Relaxed structures: GaAlAsSb

Films of GaAlAsSb with (100) faces were cut to different thicknesses. Each has the bulk's composition, and bare surfaces. Indices refer to the conventional cell of the ordered crystal (Pmm2). On the tetragonal axes of the simpler crystal in which Al and Ga aren't told apart, (100) is of the type {100}. The in-plane lattice was held at the bulk's, and all atoms relaxed.

GaAlAsSb (Pmm2), relaxed in HSE06:
{"group": "Pmm2", "cell": {"a": 4.189, "b": 4.193, "c": 11.776}, "sites": [["Al", "1a", 0, 0, 0.5186], ["Al", "1d", 0.5, 0.5, 0.7502], ["As", "1b", 0, 0.5, 0.8651], ["As", "1c", 0.5, 0, 0.6348], ["Ga", "1a", 0, 0, 0.9822], ["Ga", "1d", 0.5, 0.5, 0.2496], ["Sb", "1b", 0, 0.5, 0.3833], ["Sb", "1c", 0.5, 0, 0.1161]]}

GaAlAsSb (Pmm2), relaxed in PBEsol:
{"group": "Pmm2", "cell": {"a": 4.18, "b": 4.184, "c": 11.718}, "sites": [["Al", "1a", 0, 0, 0.5188], ["Al", "1d", 0.5, 0.5, 0.7505], ["As", "1b", 0, 0.5, 0.8655], ["As", "1c", 0.5, 0, 0.6351], ["Ga", "1a", 0, 0, 0.9822], ["Ga", "1d", 0.5, 0.5, 0.2492], ["Sb", "1b", 0, 0.5, 0.3828], ["Sb", "1c", 0.5, 0, 0.116]]}

GaAlAsSb (Pmm2), relaxed in r2SCAN:
{"group": "Pmm2", "cell": {"a": 4.186, "b": 4.191, "c": 11.763}, "sites": [["Al", "1a", 0, 0, 0.5188], ["Al", "1d", 0.5, 0.5, 0.7505], ["As", "1b", 0, 0.5, 0.8652], ["As", "1c", 0.5, 0, 0.635], ["Ga", "1a", 0, 0, 0.9822], ["Ga", "1d", 0.5, 0.5, 0.2493], ["Sb", "1b", 0, 0.5, 0.383], ["Sb", "1c", 0.5, 0, 0.116]]}

The (100) surface of GaAlAsSb (Pmm2), 6.3 Å film, relaxed in HSE06:
12
Lattice="11.7758 0 0 0 4.193 0 0 0 17.1804" pbc="T T F"
Sb 7.281 2.097 6.151
As 1.615 2.097 6.365
Ga 0.409 0 6.91
Al 5.931 0 6.919
As 4.14 0 8.59
Sb 10.119 0 8.59
Al 2.74 2.097 8.59
Ga 8.473 2.097 8.59
Ga 0.409 0 10.27
Al 5.931 0 10.262
As 1.615 2.097 10.815
Sb 7.281 2.097 11.029

The (100) surface of GaAlAsSb (Pmm2), 6.3 Å film, relaxed in PBEsol:
12
Lattice="11.7184 0 0 0 4.1837 0 0 0 17.1804" pbc="T T F"
Sb 7.266 2.092 6.146
As 1.609 2.092 6.356
Ga 0.418 0 6.936
Al 5.914 0 6.941
As 4.102 0 8.59
Sb 10.058 0 8.59
Al 2.698 2.092 8.59
Ga 8.399 2.092 8.59
Ga 0.418 0 10.244
Al 5.914 0 10.239
As 1.609 2.092 10.824
Sb 7.266 2.092 11.034

The (100) surface of GaAlAsSb (Pmm2), 6.3 Å film, relaxed in r2SCAN:
12
Lattice="11.7629 0 0 0 4.1908 0 0 0 17.1804" pbc="T T F"
Sb 7.275 2.095 6.149
As 1.611 2.095 6.369
Ga 0.412 0 6.912
Al 5.92 0 6.91
As 4.138 0 8.59
Sb 10.108 0 8.59
Al 2.74 2.095 8.59
Ga 8.462 2.095 8.59
Ga 0.412 0 10.268
Al 5.92 0 10.27
As 1.611 2.095 10.811
Sb 7.275 2.095 11.031

The (100) surface of GaAlAsSb (Pmm2), 10.5 Å film, relaxed in HSE06:
20
Lattice="11.7758 0 0 0 4.193 0 0 0 21.3608" pbc="T T F"
Sb 7.241 2.097 6.13
As 1.741 2.097 6.396
Ga 0.555 0 6.943
Al 5.985 0 7.053
Ga 8.647 2.097 8.41
Sb 10.24 0 8.512
Al 2.825 2.097 8.61
As 4.185 0 8.683
Ga 0.025 0 10.68
Al 5.627 0 10.68
As 1.435 2.097 10.68
Sb 7.237 2.097 10.68
As 4.185 0 12.678
Sb 10.24 0 12.849
Al 2.825 2.097 12.751
Ga 8.647 2.097 12.951
Al 5.985 0 14.308
Ga 0.555 0 14.418
As 1.741 2.097 14.965
Sb 7.241 2.097 15.231

The (100) surface of GaAlAsSb (Pmm2), 10.5 Å film, relaxed in PBEsol:
20
Lattice="11.7184 0 0 0 4.1837 0 0 0 21.3608" pbc="T T F"
Sb 7.227 2.092 6.134
As 1.734 2.092 6.394
Ga 0.561 0 6.968
Al 5.98 0 7.086
Ga 8.598 2.092 8.42
Sb 10.184 0 8.52
Al 2.796 2.092 8.613
As 4.151 0 8.682
Ga 0.021 0 10.68
Al 5.587 0 10.68
As 1.417 2.092 10.68
Sb 7.198 2.092 10.68
As 4.151 0 12.678
Al 2.796 2.092 12.747
Sb 10.184 0 12.841
Ga 8.598 2.092 12.941
Al 5.98 0 14.275
Ga 0.561 0 14.393
As 1.734 2.092 14.967
Sb 7.227 2.092 15.226

The (100) surface of GaAlAsSb (Pmm2), 10.5 Å film, relaxed in r2SCAN:
20
Lattice="11.7629 0 0 0 4.1908 0 0 0 21.3608" pbc="T T F"
Sb 7.236 2.095 6.13
As 1.737 2.095 6.401
Ga 0.557 0 6.942
Al 5.972 0 7.044
Ga 8.638 2.095 8.412
Sb 10.23 0 8.509
Al 2.822 2.095 8.612
As 4.181 0 8.682
Ga 0.025 0 10.68
Al 5.619 0 10.68
As 1.432 2.095 10.68
Sb 7.231 2.095 10.68
As 4.181 0 12.679
Al 2.822 2.095 12.748
Sb 10.23 0 12.852
Ga 8.638 2.095 12.949
Al 5.972 0 14.316
Ga 0.557 0 14.419
As 1.737 2.095 14.959
Sb 7.236 2.095 15.231

The (100) surface of GaAlAsSb (Pmm2), 14.6 Å film, relaxed in HSE06:
28
Lattice="11.7758 0 0 0 4.193 0 0 0 25.5413" pbc="T T F"
Sb 7.241 2.097 6.103
As 1.786 2.097 6.417
Ga 0.591 0 6.945
Al 6.011 0 7.068
Ga 8.659 2.097 8.372
Sb 10.26 0 8.49
Al 2.888 2.097 8.621
As 4.237 0 8.731
Ga 0.092 0 10.635
Sb 7.235 2.097 10.641
As 1.482 2.097 10.672
Al 5.635 0 10.764
As 4.197 0 12.771
Sb 10.339 0 12.771
Al 2.823 2.097 12.771
Ga 8.781 2.097 12.771
Al 5.635 0 14.777
Ga 0.092 0 14.906
As 1.482 2.097 14.869
Sb 7.235 2.097 14.9
As 4.237 0 16.81
Al 2.888 2.097 16.921
Sb 10.26 0 17.051
Ga 8.659 2.097 17.169
Al 6.011 0 18.473
Ga 0.591 0 18.597
As 1.786 2.097 19.124
Sb 7.241 2.097 19.439

The (100) surface of GaAlAsSb (Pmm2), 14.6 Å film, relaxed in PBEsol:
28
Lattice="11.7184 0 0 0 4.1837 0 0 0 25.5413" pbc="T T F"
Sb 7.227 2.092 6.107
As 1.778 2.092 6.424
Ga 0.597 0 6.979
Al 6.008 0 7.101
Ga 8.607 2.092 8.386
Sb 10.2 0 8.504
Al 2.867 2.092 8.628
As 4.211 0 8.74
Ga 0.09 0 10.633
As 1.466 2.092 10.673
Sb 7.201 2.092 10.65
Al 5.601 0 10.774
As 4.159 0 12.771
Sb 10.293 0 12.771
Al 2.794 2.092 12.771
Ga 8.744 2.092 12.771
Al 5.601 0 14.767
Ga 0.09 0 14.908
As 1.466 2.092 14.868
Sb 7.201 2.092 14.891
As 4.211 0 16.801
Al 2.867 2.092 16.913
Sb 10.2 0 17.038
Ga 8.607 2.092 17.155
Al 6.008 0 18.44
Ga 0.597 0 18.562
As 1.778 2.092 19.117
Sb 7.227 2.092 19.434

The (100) surface of GaAlAsSb (Pmm2), 14.6 Å film, relaxed in r2SCAN:
28
Lattice="11.7629 0 0 0 4.1908 0 0 0 25.5413" pbc="T T F"
Sb 7.238 2.095 6.105
As 1.782 2.095 6.426
Ga 0.593 0 6.947
Al 5.999 0 7.06
Ga 8.648 2.095 8.379
Sb 10.248 0 8.488
Al 2.887 2.095 8.625
As 4.235 0 8.731
Ga 0.093 0 10.632
Sb 7.23 2.095 10.648
As 1.479 2.095 10.672
Al 5.626 0 10.768
As 4.185 0 12.771
Sb 10.332 0 12.771
Al 2.813 2.095 12.771
Ga 8.778 2.095 12.771
Al 5.626 0 14.773
Ga 0.093 0 14.909
As 1.479 2.095 14.869
Sb 7.23 2.095 14.893
As 4.235 0 16.81
Al 2.887 2.095 16.916
Sb 10.248 0 17.053
Ga 8.648 2.095 17.162
Al 5.999 0 18.481
Ga 0.593 0 18.594
As 1.782 2.095 19.115
Sb 7.238 2.095 19.436

The (100) surface of GaAlAsSb (Pmm2), 18.8 Å film, relaxed in HSE06:
36
Lattice="11.7758 0 0 0 4.193 0 0 0 29.7217" pbc="T T F"
Sb 7.234 2.097 6.096
As 1.82 2.097 6.424
Ga 0.621 0 6.939
Al 6.016 0 7.08
Ga 8.678 2.097 8.348
Sb 10.28 0 8.47
Al 2.905 2.097 8.636
As 4.252 0 8.757
Ga 0.1 0 10.627
Sb 7.256 2.097 10.619
As 1.494 2.097 10.683
Al 5.661 0 10.784
Ga 8.786 2.097 12.749
As 4.229 0 12.801
Sb 10.349 0 12.763
Al 2.862 2.097 12.768
Ga 0.155 0 14.861
Al 5.612 0 14.861
As 1.525 2.097 14.861
Sb 7.209 2.097 14.861
As 4.229 0 16.921
Sb 10.349 0 16.959
Al 2.862 2.097 16.953
Ga 8.786 2.097 16.972
Al 5.661 0 18.938
As 1.494 2.097 19.039
Ga 0.1 0 19.094
Sb 7.256 2.097 19.103
As 4.252 0 20.965
Al 2.905 2.097 21.086
Sb 10.28 0 21.252
Ga 8.678 2.097 21.374
Al 6.016 0 22.642
Ga 0.621 0 22.782
As 1.82 2.097 23.298
Sb 7.234 2.097 23.626

The (100) surface of GaAlAsSb (Pmm2), 18.8 Å film, relaxed in PBEsol:
36
Lattice="11.7184 0 0 0 4.1837 0 0 0 29.7217" pbc="T T F"
Sb 7.218 2.092 6.106
As 1.817 2.092 6.436
Ga 0.63 0 6.979
Al 6.012 0 7.12
Ga 8.628 2.092 8.364
Sb 10.223 0 8.487
Al 2.885 2.092 8.651
As 4.226 0 8.774
Ga 0.095 0 10.632
Sb 7.224 2.092 10.629
As 1.476 2.092 10.691
Al 5.631 0 10.8
As 4.197 0 12.808
Sb 10.299 0 12.769
Al 2.839 2.092 12.771
Ga 8.746 2.092 12.755
Ga 0.156 0 14.861
Al 5.579 0 14.861
As 1.511 2.092 14.861
Sb 7.177 2.092 14.861
As 4.197 0 16.913
Sb 10.299 0 16.952
Al 2.839 2.092 16.951
Ga 8.746 2.092 16.967
Al 5.631 0 18.922
As 1.476 2.092 19.031
Ga 0.095 0 19.089
Sb 7.224 2.092 19.093
As 4.226 0 20.947
Al 2.885 2.092 21.07
Sb 10.223 0 21.235
Ga 8.628 2.092 21.358
Al 6.012 0 22.601
Ga 0.63 0 22.743
As 1.817 2.092 23.286
Sb 7.218 2.092 23.616

The (100) surface of GaAlAsSb (Pmm2), 18.8 Å film, relaxed in r2SCAN:
36
Lattice="11.7629 0 0 0 4.1908 0 0 0 29.7217" pbc="T T F"
Sb 7.231 2.095 6.1
As 1.817 2.095 6.435
Ga 0.623 0 6.942
Al 6.004 0 7.073
Ga 8.667 2.095 8.357
Sb 10.268 0 8.468
Al 2.904 2.095 8.643
As 4.25 0 8.758
Ga 0.099 0 10.627
Sb 7.251 2.095 10.628
As 1.491 2.095 10.685
Al 5.653 0 10.789
As 4.219 0 12.802
Sb 10.341 0 12.764
Al 2.854 2.095 12.77
Ga 8.781 2.095 12.753
Ga 0.157 0 14.861
Al 5.602 0 14.861
As 1.521 2.095 14.861
Sb 7.204 2.095 14.861
As 4.219 0 16.919
Sb 10.341 0 16.958
Al 2.854 2.095 16.952
Ga 8.781 2.095 16.968
Al 5.653 0 18.933
As 1.491 2.095 19.036
Ga 0.099 0 19.095
Sb 7.251 2.095 19.094
As 4.25 0 20.963
Al 2.904 2.095 21.079
Sb 10.268 0 21.253
Ga 8.667 2.095 21.365
Al 6.004 0 22.648
Ga 0.623 0 22.779
As 1.817 2.095 23.287
Sb 7.231 2.095 23.622
